Monoclinic Ge5Si3C2 from first principles

The starting structure is that of Ge (Fd-3m), with 1/5 of the Ge replaced by C and 3/10 of the Ge replaced by Si in one ordered arrangement.

We optimised the atoms and lattice with plane-wave PBE in GPAW, keeping the symmetry. For comparison we relaxed it with the machine-learned potential PET-MAD-S 1.6.

Computing times, on virtual CPUs of a shared server
Method | k-points | One run
PBE (GPAW) | 9×9×9 | 6.6 min on 8 CPUs
PET-MAD-S 1.6 | n/a | under 1 s on 1 CPU
One run is the wall time to compute the 10-atom cell from scratch, at fixed geometry with those k-points, plus any analysis of its bands, orbitals and charges, which differs between methods.

The density of states is a broadened average over interpolated bands, and can be 20% or more from the value at the Fermi level itself. The orbitals' densities at the program's own Fermi level add up to more than the PBE density of states. Two such values in three are over 10% too low, and some by half. The formation energy's elemental references include diamond-cubic C.

data_Ge5Si3C2
_symmetry_space_group_name_H-M 'Cm'
_symmetry_Int_Tables_number 8
_cell_length_a 12.055
_cell_length_b 3.66
_cell_length_c 9.123
_cell_angle_alpha 90
_cell_angle_beta 119.38
_cell_angle_gamma 90
loop_
_atom_site_label
_atom_site_fract_x
_atom_site_fract_y
_atom_site_fract_z
C1 0.5801 0 0.1299
C2 0.8137 0 0.967
Si1 0.9921 0 0.0287
Si2 0.2053 0 0.5499
Si3 0.4117 0 0.604
Ge1 0.7644 0 0.1572
Ge2 0.388 0 0.3309
Ge3 0.6012 0 0.3674
Ge4 0.0121 0 0.7798
Ge5 0.2315 0 0.8352

Formation energy (eV/atom): PBE gives 0.345, PET-MAD-S 1.6 gives 0.333
Volume per atom (Å³): PBE gives 17.53, PET-MAD-S 1.6 gives 16.95
Bulk modulus (GPa): PET-MAD-S 1.6 gives 106
Density of states at E_F (states/eV per atom): PBE gives 0.06

It has no band gap in PBE.

At 0 K, PET-MAD-S 1.6 finds no imaginary vibration in a supercell of 40 atoms. In PBE it is unstable against its elements.